Relaxed structures: TaNbCo5Ni

In TaNbCo5Ni, every Nb atom was replaced by Ti or Mo. Each began in the structure of TaNbCo5Ni, and the atoms and the lattice relaxed within its symmetry.

TaNbCo5Ni (P4/mmm), relaxed in PBEsol (VASP):
{"group": "P4/mmm", "cell": {"a": 3.614, "c": 7.089}, "sites": [["Co", "1c", 0.5, 0.5, 0], ["Co", "4i", 0, 0.5, 0.2496], ["Nb", "1a", 0, 0, 0], ["Ni", "1d", 0.5, 0.5, 0.5], ["Ta", "1b", 0, 0, 0.5]]}

TaNbCo5Ni (P4/mmm), relaxed in LDA (our DFT code):
{"group": "P4/mmm", "cell": {"a": 3.583, "c": 7.033}, "sites": [["Co", "1c", 0.5, 0.5, 0], ["Co", "4i", 0, 0.5, 0.25], ["Nb", "1a", 0, 0, 0], ["Ni", "1d", 0.5, 0.5, 0.5], ["Ta", "1b", 0, 0, 0.5]]}

TaNbCo5Ni (P4/mmm), relaxed in HSE06 (our DFT code):
{"group": "P4/mmm", "cell": {"a": 3.611, "c": 7.092}, "sites": [["Co", "1c", 0.5, 0.5, 0], ["Co", "4i", 0, 0.5, 0.2484], ["Nb", "1a", 0, 0, 0], ["Ni", "1d", 0.5, 0.5, 0.5], ["Ta", "1b", 0, 0, 0.5]]}

TaNbCo5Ni (P4/mmm), relaxed in HSE12s (our DFT code):
{"group": "P4/mmm", "cell": {"a": 3.59, "c": 7.124}, "sites": [["Co", "1c", 0.5, 0.5, 0], ["Co", "4i", 0, 0.5, 0.2487], ["Nb", "1a", 0, 0, 0], ["Ni", "1d", 0.5, 0.5, 0.5], ["Ta", "1b", 0, 0, 0.5]]}

TaMoCo5Ni (P4/mmm), spin-polarized, relaxed in PBEsol (VASP):
{"group": "P4/mmm", "cell": {"a": 3.592, "c": 7.049}, "sites": [["Co", "1c", 0.5, 0.5, 0], ["Co", "4i", 0, 0.5, 0.2436], ["Mo", "1a", 0, 0, 0], ["Ni", "1d", 0.5, 0.5, 0.5], ["Ta", "1b", 0, 0, 0.5]]}

TaMoCo5Ni (P4/mmm), spin-polarized, relaxed in LDA (our DFT code) (doubtful):
{"group": "P4/mmm", "cell": {"a": 3.561, "c": 6.99}, "sites": [["Co", "1c", 0.5, 0.5, 0], ["Co", "4i", 0, 0.5, 0.2438], ["Mo", "1a", 0, 0, 0], ["Ni", "1d", 0.5, 0.5, 0.5], ["Ta", "1b", 0, 0, 0.5]]}
